Relaxed structures: Ca2B2SiO7

In Ca2B2SiO7, every Ca atom was replaced by Zn, Sr, Cd or Pb. Each began in the structure of Ca2B2SiO7, and the atoms and the lattice relaxed within its symmetry.

Zn2B2SiO7 (P-421m), unstable to distortion according to a learned potential, relaxed in PBEsol (VASP):
{"group": "P-42_1m", "cell": {"a": 6.944, "c": 4.502}, "sites": [["B", "4e", 0.1371, 0.3629, 0.065], ["O", "2c", 0, 0.5, 0.2084], ["O", "4e", 0.1392, 0.3608, 0.7519], ["O", "8f", 0.091, 0.1706, 0.2086], ["Si", "2a", 0, 0, 0], ["Zn", "4e", 0.1433, 0.6433, 0.5576]]}

Sr2B2SiO7 (P-421m), relaxed in PBEsol (VASP):
{"group": "P-42_1m", "cell": {"a": 7.243, "c": 5.076}, "sites": [["B", "4e", 0.1312, 0.3688, 0.0325], ["O", "2c", 0, 0.5, 0.1456], ["O", "4e", 0.1439, 0.3561, 0.7609], ["O", "8f", 0.0762, 0.1784, 0.1745], ["Si", "2a", 0, 0, 0], ["Sr", "4e", 0.1617, 0.6617, 0.5105]]}

Cd2B2SiO7 (P-421m), relaxed in PBEsol (VASP):
{"group": "P-42_1m", "cell": {"a": 7.082, "c": 4.772}, "sites": [["B", "4e", 0.1357, 0.3643, 0.0375], ["Cd", "4e", 0.1571, 0.6571, 0.5115], ["O", "2c", 0, 0.5, 0.1536], ["O", "4e", 0.146, 0.354, 0.7423], ["O", "8f", 0.0835, 0.1769, 0.1856], ["Si", "2a", 0, 0, 0]]}

Pb2B2SiO7 (P-421m), relaxed in PBEsol (VASP):
{"group": "P-42_1m", "cell": {"a": 7.235, "c": 5.269}, "sites": [["B", "4e", 0.1325, 0.3675, 0.0316], ["O", "2c", 0, 0.5, 0.1322], ["O", "4e", 0.147, 0.353, 0.767], ["O", "8f", 0.08, 0.1783, 0.1649], ["Pb", "4e", 0.1603, 0.6603, 0.5171], ["Si", "2a", 0, 0, 0]]}

Pb2B2SiO7 (P-421m), held on the lattice of Ca2B2SiO7, relaxed in r2SCAN (VASP):
{"group": "P-42_1m", "cell": {"a": 7.114, "c": 4.818}, "sites": [["B", "4e", 0.1391, 0.3609, 0.0305], ["O", "2c", 0, 0.5, 0.0969], ["O", "4e", 0.1701, 0.3299, 0.7552], ["O", "8f", 0.0764, 0.1779, 0.1815], ["Pb", "4e", 0.1503, 0.6503, 0.5194], ["Si", "2a", 0, 0, 0]]}

Pb2B2SiO7 (P-421m), held on the lattice of Ca2B2SiO7, relaxed in PBEsol (VASP):
{"group": "P-42_1m", "cell": {"a": 7.104, "c": 4.799}, "sites": [["B", "4e", 0.1397, 0.3603, 0.032], ["O", "2c", 0, 0.5, 0.0973], ["O", "4e", 0.1706, 0.3294, 0.7538], ["O", "8f", 0.0768, 0.1785, 0.184], ["Pb", "4e", 0.1492, 0.6492, 0.5205], ["Si", "2a", 0, 0, 0]]}
